Relaxed structures: SrTiN2

In SrTiN2, every Ti atom was replaced by Zr or Hf. Each began in the structure of SrTiN2, and the atoms and the lattice relaxed within its symmetry.

SrZrN2 (P4/nmm), relaxed in r2SCAN (VASP):
{"group": "P4/nmm", "origin": 2, "cell": {"a": 4.059, "c": 8.283}, "sites": [["N", "2a", 0.25, 0.75, 0], ["N", "2c", 0.25, 0.25, 0.3373], ["Sr", "2c", 0.25, 0.25, 0.6423], ["Zr", "2c", 0.25, 0.25, 0.0947]]}

SrZrN2 (P4/nmm), relaxed in PBEsol (VASP):
{"group": "P4/nmm", "origin": 2, "cell": {"a": 4.03, "c": 8.23}, "sites": [["N", "2a", 0.25, 0.75, 0], ["N", "2c", 0.25, 0.25, 0.3383], ["Sr", "2c", 0.25, 0.25, 0.6426], ["Zr", "2c", 0.25, 0.25, 0.0946]]}

SrHfN2 (P4/nmm), relaxed in r2SCAN (VASP):
{"group": "P4/nmm", "origin": 2, "cell": {"a": 4.02, "c": 8.226}, "sites": [["Hf", "2c", 0.25, 0.25, 0.0924], ["N", "2a", 0.25, 0.75, 0], ["N", "2c", 0.25, 0.25, 0.3342], ["Sr", "2c", 0.25, 0.25, 0.6428]]}

SrHfN2 (P4/nmm), relaxed in PBEsol (VASP):
{"group": "P4/nmm", "origin": 2, "cell": {"a": 3.999, "c": 8.178}, "sites": [["Hf", "2c", 0.25, 0.25, 0.0925], ["N", "2a", 0.25, 0.75, 0], ["N", "2c", 0.25, 0.25, 0.3358], ["Sr", "2c", 0.25, 0.25, 0.6429]]}

SrZrN2 (P4/nmm), held on the lattice of SrTiN2, relaxed in r2SCAN (VASP):
{"group": "P4/nmm", "origin": 2, "cell": {"a": 3.884, "c": 7.719}, "sites": [["N", "2a", 0.25, 0.75, 0], ["N", "2c", 0.25, 0.25, 0.3511], ["Sr", "2c", 0.25, 0.25, 0.6529], ["Zr", "2c", 0.25, 0.25, 0.0998]]}

SrZrN2 (P4/nmm), held on the lattice of SrTiN2, relaxed in PBEsol (VASP):
{"group": "P4/nmm", "origin": 2, "cell": {"a": 3.858, "c": 7.653}, "sites": [["N", "2a", 0.25, 0.75, 0], ["N", "2c", 0.25, 0.25, 0.3529], ["Sr", "2c", 0.25, 0.25, 0.6542], ["Zr", "2c", 0.25, 0.25, 0.0999]]}
